Relaxed structures: ScCrO4

The crystal structure of ScCrO4 was changed from I41/amd to Fddd or Cmcm. The composition was held, and the atoms and the lattice relaxed within each structure's symmetry.

ScCrO4 (I41/amd), started as I41/amd, spin-polarized, relaxed in r2SCAN (VASP):
{"group": "I4_1/amd", "origin": 2, "cell": {"a": 6.797, "c": 6.093}, "sites": [["Cr", "4a", 0, 0.25, 0.875], ["O", "16h", 0, 0.0587, 0.6948], ["Sc", "4b", 0, 0.25, 0.375]]}

ScCrO4 (I41/amd), started as I41/amd, spin-polarized, relaxed in PBEsol (Quantum ESPRESSO):
{"group": "I4_1/amd", "origin": 2, "cell": {"a": 6.756, "c": 6.031}, "sites": [["Cr", "4a", 0, 0.25, 0.875], ["O", "16h", 0, 0.0589, 0.6947], ["Sc", "4b", 0, 0.25, 0.375]]}

ScCrO4 (Cmcm), spin-polarized, relaxed in PBEsol (Quantum ESPRESSO):
{"group": "Cmcm", "cell": {"a": 5.613, "b": 8.361, "c": 6.537}, "sites": [["Cr", "4c", 0, 0.3604, 0.75], ["O", "8f", 0, 0.2446, 0.5453], ["O", "8g", 0.2405, 0.0253, 0.25], ["Sc", "4a", 0, 0, 0]]}
